Relaxed structures: Mg2HgZn2Te5

In Mg2HgZn2Te5, one Mg atom in 6 (site 2 of 2) was replaced by Li or Ag. All runs used one cell of 30 atoms, in which the atoms and the lattice relaxed.

Mg2HgZn2Te5 (Cm), relaxed in PBE (VASP):
{"group": "Cm", "cell": {"a": 7.843, "b": 4.529, "c": 18.724, "beta": 98.04}, "sites": [["Hg", "2a", 0.0006, 0.5, 0.5024], ["Mg", "2a", 0.0974, 0, 0.2912], ["Mg", "2a", 0.4027, 0.5, 0.7083], ["Te", "2a", 0.0519, 0.5, 0.6564], ["Te", "2a", 0.1475, 0, 0.4431], ["Te", "2a", 0.2465, 0.5, 0.2388], ["Te", "2a", 0.3498, 0, 0.0498], ["Te", "2a", 0.4537, 0.5, 0.8607], ["Zn", "2a", 0.1979, 0.5, 0.0939], ["Zn", "2a", 0.3019, 0, 0.9053]]}

Li substituting for Mg (site 2 of 2) in Mg2HgZn2Te5 (Cm), 1 in 6, relaxed in PBE (VASP):
30
Lattice="6.7721 -3.9062 0.0137 -6.7721 -3.9062 0.0137 0 2.6687 -18.4764" pbc="T T T"
Zn 0 0.052 -16.75
Zn -2.257 -3.854 -16.736
Zn 2.257 -3.856 -16.737
Te 0 -5.153 -15.889
Te -2.257 -1.246 -15.903
Te 2.257 -1.247 -15.904
Mg 0.004 -5.159 -13.071
Mg -2.261 -1.252 -13.085
Mg 2.257 -1.257 -13.085
Te -4.515 -2.554 -12.101
Te -0.003 -2.549 -12.105
Te 4.517 -2.549 -12.105
Hg 0.04 -2.59 -9.248
Hg 4.474 -2.59 -9.248
Hg -4.515 -2.529 -9.24
Te -0.003 0.044 -8.156
Te -2.255 -3.863 -8.143
Te 2.257 -3.861 -8.084
Li 2.257 -3.897 -5.296
Mg -0.002 0.013 -5.263
Mg -2.256 -3.893 -5.249
Te 0.056 -5.159 -4.423
Te -2.313 -1.253 -4.437
Te 2.257 -1.347 -4.439
Zn -0.009 -5.221 -1.784
Zn -2.248 -1.315 -1.798
Zn 2.257 -1.302 -1.796
Te -4.515 -2.602 -0.937
Te 0.003 -2.608 -0.935
Te 4.511 -2.608 -0.935

Ag substituting for Mg (site 2 of 2) in Mg2HgZn2Te5 (Cm), 1 in 6, spin-polarized, relaxed in PBE (VASP):
30
Lattice="6.777 -3.9077 0.0114 -6.777 -3.9077 0.0114 0 2.6591 -18.5496" pbc="T T T"
Zn -2.26 -3.863 -16.792
Zn 2.259 -3.864 -16.792
Zn 0.001 0.045 -16.804
Te 0 -5.163 -15.953
Te -2.259 -1.255 -15.964
Te 2.259 -1.255 -15.961
Mg 0.004 -5.168 -13.132
Mg -2.263 -1.261 -13.143
Mg 2.259 -1.261 -13.139
Te -4.518 -2.558 -12.156
Te -0.002 -2.559 -12.168
Te 4.52 -2.559 -12.168
Hg 0.046 -2.598 -9.311
Hg 4.472 -2.598 -9.311
Hg -4.518 -2.541 -9.294
Te -2.253 -3.872 -8.205
Te -0.006 0.036 -8.216
Te 2.259 -3.869 -8.124
Mg -2.253 -3.899 -5.354
Mg -0.006 0.009 -5.366
Ag 2.259 -3.891 -5.344
Te 0.011 -5.192 -4.407
Te -2.27 -1.284 -4.419
Te 2.259 -1.289 -4.42
Zn -0.011 -5.224 -1.754
Zn -2.248 -1.316 -1.766
Zn 2.259 -1.305 -1.762
Te -4.518 -2.601 -0.925
Te 0.008 -2.614 -0.922
Te 4.51 -2.614 -0.922
